Relaxed structures: Ag2CuSn

Films of Ag2CuSn with (010) faces were cut to different thicknesses. Each has the bulk's composition, and bare surfaces. Indices refer to the conventional cell of the ordered crystal (P21/m). The in-plane lattice was held at the bulk's, and all atoms relaxed.

Ag2CuSn (P21/m), relaxed in PBE (GPAW):
{"group": "P2_1/m", "cell": {"a": 4.971, "b": 4.635, "c": 6.204, "beta": 90.22}, "sites": [["Ag", "2e", 0.1818, 0.25, 0.5009], ["Ag", "2e", 0.3152, 0.75, 0.2375], ["Cu", "2e", 0.1562, 0.25, 0.9997], ["Sn", "2e", 0.3149, 0.75, 0.7705]]}

The (010) surface of Ag2CuSn (P21/m), 4.6 Å film, relaxed in PBE (GPAW):
8
Lattice="6.2051 0.0039 0 -0.0207 4.971 0 0 0 15.3182" pbc="T T F"
Sn 4.697 1.474 6.394
Ag 3.035 4.009 6.443
Ag 1.481 1.557 6.517
Cu 0.079 4.077 6.68
Cu 6.106 0.898 8.638
Ag 4.703 3.418 8.802
Ag 3.149 0.966 8.875
Sn 1.487 3.501 8.924

The (010) surface of Ag2CuSn (P21/m), 7.0 Å film, relaxed in PBE (GPAW):
12
Lattice="6.2051 0.0039 0 -0.0207 4.971 0 0 0 17.6363" pbc="T T F"
Sn 4.768 1.615 6.302
Ag 3.166 4.077 6.408
Ag 1.476 1.552 6.617
Cu 6.096 4.18 6.651
Cu 6.019 0.795 8.818
Ag 3.25 0.86 8.818
Ag 4.708 3.275 8.818
Sn 1.469 3.525 8.818
Ag 1.476 1.552 11.02
Cu 6.096 4.18 10.985
Ag 3.166 4.077 11.228
Sn 4.768 1.615 11.335

The (010) surface of Ag2CuSn (P21/m), 9.3 Å film, relaxed in PBE (GPAW):
16
Lattice="6.2051 0.0039 0 -0.0207 4.971 0 0 0 19.9545" pbc="T T F"
Sn 4.775 1.63 6.363
Ag 3.214 4.061 6.436
Ag 1.492 1.475 6.562
Cu 6 4.191 6.679
Sn 1.448 3.492 8.673
Ag 3.231 0.88 8.807
Cu 6.043 0.798 8.853
Ag 4.73 3.31 8.973
Ag 1.454 1.664 10.981
Ag 2.953 4.095 11.147
Cu 0.141 4.177 11.102
Sn 4.736 1.483 11.282
Cu 0.184 0.784 13.276
Ag 4.692 3.5 13.392
Ag 2.971 0.914 13.518
Sn 1.41 3.345 13.591
